Relaxed structures: PtSi

Shear strain was applied to PtSi between [010] and [100]. The strain is the decrease of the right angle between them, in hundredths of a radian. Only the atoms relaxed in the strained cells.

PtSi (Pnma), +2.25% shear strain between [010] and [100], relaxed in r2SCAN:
{"group": "P2_1/c", "cell": {"a": 3.613, "b": 5.943, "c": 5.618, "beta": 91.29}, "sites": [["Pt", "4e", 0.2511, 0.1934, 0.9929], ["Si", "4e", 0.2526, 0.5824, 0.1771]]}

PtSi (Pnma), +2.25% shear strain between [010] and [100], relaxed in PBEsol:
{"group": "P2_1/c", "cell": {"a": 3.608, "b": 5.913, "c": 5.585, "beta": 91.29}, "sites": [["Pt", "4e", 0.2505, 0.1918, 0.9971], ["Si", "4e", 0.2526, 0.5841, 0.1771]]}

PtSi (Pnma), +2.25% shear strain between [010] and [100], relaxed in r2SCAN+SOC:
{"group": "P2_1/c", "cell": {"a": 3.618, "b": 5.93, "c": 5.607, "beta": 91.29}, "sites": [["Pt", "4e", 0.2511, 0.1932, 0.993], ["Si", "4e", 0.2525, 0.5829, 0.1768]]}

PtSi (Pnma), +2.25% shear strain between [010] and [100], relaxed in HSE06:
{"group": "P2_1/c", "cell": {"a": 3.597, "b": 5.931, "c": 5.597, "beta": 91.29}, "sites": [["Pt", "4e", 0.2506, 0.1925, 0.9938], ["Si", "4e", 0.2528, 0.5832, 0.1775]]}

PtSi (Pnma), +4.5% shear strain between [010] and [100], relaxed in r2SCAN:
{"group": "P2_1/c", "cell": {"a": 3.614, "b": 5.943, "c": 5.619, "beta": 92.58}, "sites": [["Pt", "4e", 0.2522, 0.1933, 0.9921], ["Si", "4e", 0.2552, 0.5821, 0.1764]]}

PtSi (Pnma), +4.5% shear strain between [010] and [100], relaxed in PBEsol:
{"group": "P2_1/c", "cell": {"a": 3.608, "b": 5.913, "c": 5.586, "beta": 92.58}, "sites": [["Pt", "4e", 0.251, 0.1916, 0.9963], ["Si", "4e", 0.2555, 0.5838, 0.1763]]}

PtSi (Pnma), +4.5% shear strain between [010] and [100], relaxed in r2SCAN+SOC:
{"group": "P2_1/c", "cell": {"a": 3.618, "b": 5.93, "c": 5.609, "beta": 92.58}, "sites": [["Pt", "4e", 0.2522, 0.1931, 0.9922], ["Si", "4e", 0.2552, 0.5826, 0.1761]]}

PtSi (Pnma), +4.5% shear strain between [010] and [100], relaxed in HSE06:
{"group": "P2_1/c", "cell": {"a": 3.598, "b": 5.931, "c": 5.598, "beta": 92.58}, "sites": [["Pt", "4e", 0.2515, 0.1923, 0.9932], ["Si", "4e", 0.2554, 0.5829, 0.1768]]}

PtSi (Pnma), +6.75% shear strain between [010] and [100], relaxed in r2SCAN:
{"group": "P2_1/c", "cell": {"a": 3.615, "b": 5.943, "c": 5.62, "beta": 93.87}, "sites": [["Pt", "4e", 0.2533, 0.193, 0.991], ["Si", "4e", 0.2581, 0.5817, 0.1751]]}

PtSi (Pnma), +6.75% shear strain between [010] and [100], relaxed in PBEsol:
{"group": "P2_1/c", "cell": {"a": 3.609, "b": 5.913, "c": 5.588, "beta": 93.87}, "sites": [["Pt", "4e", 0.2514, 0.1913, 0.9949], ["Si", "4e", 0.2586, 0.5834, 0.175]]}

PtSi (Pnma), +6.75% shear strain between [010] and [100], relaxed in r2SCAN+SOC:
{"group": "P2_1/c", "cell": {"a": 3.62, "b": 5.93, "c": 5.61, "beta": 93.87}, "sites": [["Pt", "4e", 0.2532, 0.1928, 0.991], ["Si", "4e", 0.2581, 0.5822, 0.1748]]}

PtSi (Pnma), +6.75% shear strain between [010] and [100], relaxed in HSE06:
{"group": "P2_1/c", "cell": {"a": 3.599, "b": 5.931, "c": 5.599, "beta": 93.87}, "sites": [["Pt", "4e", 0.2523, 0.1921, 0.9923], ["Si", "4e", 0.258, 0.5825, 0.1757]]}
